Computed properties of VCrFe10Pd4 (Cmmm)

VCrFe10Pd4 was derived from CrNi5Cu2 (I4/mmm) by replacing Ni by Fe, then replacing Cu by Pd, then replacing 50% of the Cr by V in an ordered pattern.

Structure relaxed by PBEsol in our DFT code. Relaxed separately: the machine-learned potential PET-OMat-S.

Computing times, on virtual CPUs of a shared AMD EPYC server
Method | k-points | One run
PBEsol (our DFT code) | 6×6×6 | 1.8 min on 2 CPUs
r2SCAN (VASP) | 6×6×6 | not given
PET-OMat-S | n/a | under 1 s on 1 CPU
One run is the wall time to compute the 16-atom cell from scratch, at fixed geometry with those k-points, plus any analysis of its bands, orbitals and charges, which differs between methods.

The spins were started parallel, and another order may lie lower.

Formation energy (eV/atom): PET-OMat-S gives 0.032
Volume per atom (Å³): PET-OMat-S gives 12.77
Bulk modulus (GPa): PET-OMat-S gives 136

The hybrid HSE06 in our DFT code has no result, as its electronic state failed the program's own checks.

At 0 K, PBEsol finds no imaginary vibration at the zone centre. In PBEsol it is unstable against its elements.

{"space_group": "Cmmm (No. 65)", "abc_angstrom": [5.397, 13.315, 5.397], "angles": [90, 90, 90], "sites": [["V", "2a", 0, 0, 0], ["Cr", "2c", 0, 0.5, 0.5], ["Fe", "2d", 0, 0, 0.5], ["Fe", "2b", 0, 0.5, 0], ["Fe", "16r", 0.2506, 0.1125, 0.2502], ["Pd", "4j", 0, 0.249, 0.5], ["Pd", "4i", 0, 0.2502, 0]]}